LiMgAs (Pnma)

This crystal was modelled from LiMgN (Pnma) by replacing N by As.

VASP relaxed the cell in PBEsol, with PBE PAW potentials (Li_sv, Mg, As), a 520 eV cutoff, Gaussian smearing of 0.02 eV. That geometry also served for the hybrid HSE06@PBE (GPAW). A copy was also relaxed with the machine-learned potential PET-OMAD-S.

Computing times, on virtual CPUs of a shared server
Method | k-points | One run
PBEsol (VASP) | 4×7×5 | not given
HSE06@PBE (GPAW) | 2×4×3 | 5.5 min on 4 CPUs
PET-OMAD-S | n/a | under 1 s on 1 CPU
One run is the wall time to compute the 12-atom cell from scratch, at fixed geometry with those k-points, plus any analysis of its bands, orbitals and charges, which differs between methods.

data_LiMgAs
_symmetry_space_group_name_H-M 'Pnma'
_symmetry_Int_Tables_number 62
_cell_length_a 8.74
_cell_length_b 4.348
_cell_length_c 6.176
_cell_angle_alpha 90
_cell_angle_beta 90
_cell_angle_gamma 90
loop_
_atom_site_label
_atom_site_fract_x
_atom_site_fract_y
_atom_site_fract_z
Li1 0.1148 0.25 0.5069
As1 0.3769 0.25 0.2615
Mg1 0.1357 0.25 0.007

Property | Method and value
Band gap (eV) | PBEsol gives 1.26, HSE06@PBE gives 1.98
Formation energy (eV/atom) | PBEsol gives −0.727, PET-OMAD-S gives −0.726
Volume per atom (Å³) | PBEsol gives 19.56, PET-OMAD-S gives 19.54
Bulk modulus (GPa) | PBEsol gives 47, PET-OMAD-S gives 46
Harmonic-mean hole mass (m_e) | PBEsol gives 0.30
Shear modulus (GPa) | PBEsol gives 36, PET-OMAD-S gives 33
Highest TO phonon at Γ (cm⁻¹) | PBEsol gives 397, PET-OMAD-S gives 387

In PBEsol the gap is direct; the valence edge is mainly As p.

A sample of this composition has been made, with a cell that fits F-43m (Beleanu et al., 2011).

At 0 K, PBEsol finds no imaginary vibration at the zone centre.